Relaxed structures: W2Si3C5

In W2Si3C5, every Si atom was replaced by V, Ge or Hf. Each began in the structure of W2Si3C5, and the atoms and the lattice relaxed within its symmetry.

W2Si3C5 (I-4m2), relaxed in LDA (SIESTA):
{"group": "I-4m2", "cell": {"a": 3.128, "c": 23.007}, "sites": [["C", "2a", 0, 0, 0], ["C", "4e", 0, 0, 0.2034], ["C", "4e", 0, 0, 0.3898], ["Si", "2d", 0, 0.5, 0.75], ["Si", "4f", 0, 0.5, 0.1563], ["W", "4f", 0, 0.5, 0.5528]]}

W2V3C5 (I-4m2), relaxed in PBEsol (VASP):
{"group": "I-4m2", "cell": {"a": 3.218, "c": 22.753}, "sites": [["C", "2a", 0, 0, 0], ["C", "4e", 0, 0, 0.2021], ["C", "4e", 0, 0, 0.3949], ["V", "2d", 0, 0.5, 0.75], ["V", "4f", 0, 0.5, 0.1547], ["W", "4f", 0, 0.5, 0.5535]]}

W2V3C5 (I-4m2), relaxed in LDA (SIESTA):
{"group": "I-4m2", "cell": {"a": 3.203, "c": 22.669}, "sites": [["C", "2b", 0, 0, 0.5], ["C", "4e", 0, 0, 0.1053], ["C", "4e", 0, 0, 0.2978], ["V", "2c", 0, 0.5, 0.25], ["V", "4f", 0, 0.5, 0.6548], ["W", "4f", 0, 0.5, 0.0535]]}

W2Ge3C5 (I-4m2), unstable to distortion according to a learned potential, relaxed in PBEsol (VASP):
{"group": "I-4m2", "cell": {"a": 3.228, "c": 23.632}, "sites": [["C", "2b", 0, 0, 0.5], ["C", "4e", 0, 0, 0.1042], ["C", "4e", 0, 0, 0.2982], ["Ge", "2c", 0, 0.5, 0.25], ["Ge", "4f", 0, 0.5, 0.6528], ["W", "4f", 0, 0.5, 0.05]]}

W2Ge3C5 (I-4m2), unstable to distortion according to a learned potential, relaxed in LDA (SIESTA):
{"group": "I-4m2", "cell": {"a": 3.22, "c": 23.612}, "sites": [["C", "2a", 0, 0, 0], ["C", "4e", 0, 0, 0.2017], ["C", "4e", 0, 0, 0.3963], ["Ge", "2d", 0, 0.5, 0.75], ["Ge", "4f", 0, 0.5, 0.1527], ["W", "4f", 0, 0.5, 0.5499]]}

W2Hf3C5 (I-4m2), relaxed in PBEsol (VASP):
{"group": "I-4m2", "cell": {"a": 3.392, "c": 24.782}, "sites": [["C", "2b", 0, 0, 0.5], ["C", "4e", 0, 0, 0.0895], ["C", "4e", 0, 0, 0.3032], ["Hf", "2c", 0, 0.5, 0.25], ["Hf", "4f", 0, 0.5, 0.6449], ["W", "4f", 0, 0.5, 0.0465]]}

W2Hf3C5 (I-4m2), relaxed in LDA (SIESTA):
{"group": "I-4m2", "cell": {"a": 3.373, "c": 24.628}, "sites": [["C", "2a", 0, 0, 0], ["C", "4e", 0, 0, 0.1969], ["C", "4e", 0, 0, 0.4103], ["Hf", "2d", 0, 0.5, 0.75], ["Hf", "4f", 0, 0.5, 0.1451], ["W", "4f", 0, 0.5, 0.5466]]}

W2V3C5 (I-4m2), held on the lattice of W2Si3C5, relaxed in r2SCAN (VASP):
{"group": "I-4m2", "cell": {"a": 3.147, "c": 23.069}, "sites": [["C", "2a", 0, 0, 0], ["C", "4e", 0, 0, 0.2021], ["C", "4e", 0, 0, 0.3947], ["V", "2d", 0, 0.5, 0.75], ["V", "4f", 0, 0.5, 0.1547], ["W", "4f", 0, 0.5, 0.5535]]}

W2V3C5 (I-4m2), held on the lattice of W2Si3C5, relaxed in PBEsol (VASP):
{"group": "I-4m2", "cell": {"a": 3.14, "c": 23.041}, "sites": [["C", "2a", 0, 0, 0], ["C", "4e", 0, 0, 0.2023], ["C", "4e", 0, 0, 0.3943], ["V", "2d", 0, 0.5, 0.75], ["V", "4f", 0, 0.5, 0.1549], ["W", "4f", 0, 0.5, 0.5536]]}

W2V3C5 (I-4m2), held on the lattice of W2Si3C5, relaxed in LDA (SIESTA):
{"group": "I-4m2", "cell": {"a": 3.128, "c": 23.008}, "sites": [["C", "2a", 0, 0, 0], ["C", "4e", 0, 0, 0.2023], ["C", "4e", 0, 0, 0.3941], ["V", "2d", 0, 0.5, 0.75], ["V", "4f", 0, 0.5, 0.155], ["W", "4f", 0, 0.5, 0.5536]]}
